Relaxed structures: KNaLi2Se2

One point defect at a time was put into KNaLi2Se2: K-on-Na antisite; Na-on-K antisite; Se vacancy (site 2 of 2). The perfect cell has 24 atoms. Its lattice was held, and the atoms relaxed.

KNaLi2Se2 (P4mm), relaxed in PBE (GPAW):
{"group": "P4mm", "cell": {"a": 4.376, "c": 7.195}, "sites": [["K", "1b", 0.5, 0.5, 0.6532], ["Li", "2c", 0, 0.5, 0.0031], ["Na", "1a", 0, 0, 0.3285], ["Se", "1a", 0, 0, 0.8036], ["Se", "1b", 0.5, 0.5, 0.2085]]}

A neutral K-on-Na antisite in KNaLi2Se2 (P4mm), 24-atom cell, relaxed in PBE (GPAW):
{"group": "I4mm", "cell": {"a": 8.751, "c": 14.391}, "sites": [["K", "2a", 0, 0, 0.5755], ["K", "8c", 0.2468, 0.2468, 0.923], ["Li", "8d", 0, 0.2488, 0.2496], ["Li", "8d", 0, 0.252, 0.7478], ["Na", "2a", 0, 0, 0.0926], ["Na", "4b", 0, 0.5, 0.0864], ["Se", "2a", 0, 0, 0.3465], ["Se", "2a", 0, 0, 0.8444], ["Se", "4b", 0, 0.5, 0.3495], ["Se", "8c", 0.2457, 0.2457, 0.1469]]}

A neutral Na-on-K antisite in KNaLi2Se2 (P4mm), 24-atom cell, relaxed in PBE (GPAW):
{"group": "I4mm", "cell": {"a": 8.751, "c": 14.391}, "sites": [["K", "2a", 0, 0, 0.6741], ["K", "4b", 0, 0.5, 0.1751], ["Li", "8d", 0, 0.2473, 0.9992], ["Li", "8d", 0, 0.2526, 0.4991], ["Na", "2a", 0, 0, 0.1685], ["Na", "8c", 0.2468, 0.2468, 0.3315], ["Se", "2a", 0, 0, 0.3904], ["Se", "2a", 0, 0, 0.8952], ["Se", "4b", 0, 0.5, 0.3976], ["Se", "8c", 0.2465, 0.2465, 0.1018]]}

A neutral Se vacancy (site 2 of 2) in KNaLi2Se2 (P4mm), 24-atom cell, relaxed in PBE (GPAW):
{"group": "I4mm", "cell": {"a": 8.751, "c": 14.391}, "sites": [["K", "2a", 0, 0, 0.1855], ["K", "2a", 0, 0, 0.672], ["K", "4b", 0, 0.5, 0.1741], ["Li", "8d", 0, 0.2489, 0.9991], ["Li", "8d", 0, 0.2543, 0.4974], ["Na", "8c", 0.2439, 0.2439, 0.8354], ["Se", "2a", 0, 0, 0.8948], ["Se", "4b", 0, 0.5, 0.3953], ["Se", "8c", 0.249, 0.249, 0.5964]]}
